Relaxed structures: MnFe4Co4Ni

A uniaxial stress strained MnFe4Co4Ni along [110]. Positive strain is tensile. The atoms and the rest of the lattice relaxed, so that the only stress is the imposed one.

MnFe4Co4Ni (P4mm), -3% uniaxial strain along [110], spin-polarized, relaxed in PBEsol (VASP):
{"group": "Cmm2", "cell": {"a": 3.361, "b": 3.52, "c": 17.726}, "sites": [["Co", "2b", 0, 0.5, 0.0962], ["Co", "2b", 0, 0.5, 0.2983], ["Co", "2b", 0, 0.5, 0.4995], ["Co", "2b", 0, 0.5, 0.7009], ["Fe", "2a", 0, 0, 0.1972], ["Fe", "2a", 0, 0, 0.3985], ["Fe", "2a", 0, 0, 0.6008], ["Fe", "2a", 0, 0, 0.8015], ["Mn", "2a", 0, 0, 0.0034], ["Ni", "2b", 0, 0.5, 0.9036]]}

MnFe4Co4Ni (P4mm), +1.5% uniaxial strain along [110], spin-polarized, relaxed in PBEsol (VASP):
{"group": "Cmm2", "cell": {"a": 3.44, "b": 3.517, "c": 17.468}, "sites": [["Co", "2b", 0, 0.5, 0.2995], ["Co", "2b", 0, 0.5, 0.5004], ["Co", "2b", 0, 0.5, 0.7012], ["Co", "2b", 0, 0.5, 0.9038], ["Fe", "2a", 0, 0, 0.199], ["Fe", "2a", 0, 0, 0.3994], ["Fe", "2a", 0, 0, 0.6012], ["Fe", "2a", 0, 0, 0.8024], ["Mn", "2a", 0, 0, 0.9965], ["Ni", "2b", 0, 0.5, 0.0966]]}

MnFe4Co4Ni (P4mm), +3% uniaxial strain along [110], spin-polarized, relaxed in PBEsol (VASP):
{"group": "Cmm2", "cell": {"a": 3.42, "b": 3.569, "c": 17.395}, "sites": [["Co", "2b", 0, 0.5, 0.2997], ["Co", "2b", 0, 0.5, 0.5004], ["Co", "2b", 0, 0.5, 0.701], ["Co", "2b", 0, 0.5, 0.9038], ["Fe", "2a", 0, 0, 0.1992], ["Fe", "2a", 0, 0, 0.3995], ["Fe", "2a", 0, 0, 0.601], ["Fe", "2a", 0, 0, 0.8024], ["Mn", "2a", 0, 0, 0.9964], ["Ni", "2b", 0, 0.5, 0.0966]]}

MnFe4Co4Ni (P4mm), +3% uniaxial strain along [110], other dimensions held, spin-polarized, relaxed in PBEsol (VASP):
{"group": "Cmm2", "cell": {"a": 3.465, "b": 3.569, "c": 17.54}, "sites": [["Co", "2b", 0, 0.5, 0.2995], ["Co", "2b", 0, 0.5, 0.5003], ["Co", "2b", 0, 0.5, 0.7013], ["Co", "2b", 0, 0.5, 0.9044], ["Fe", "2a", 0, 0, 0.1988], ["Fe", "2a", 0, 0, 0.3993], ["Fe", "2a", 0, 0, 0.6011], ["Fe", "2a", 0, 0, 0.8028], ["Mn", "2a", 0, 0, 0.9963], ["Ni", "2b", 0, 0.5, 0.0962]]}
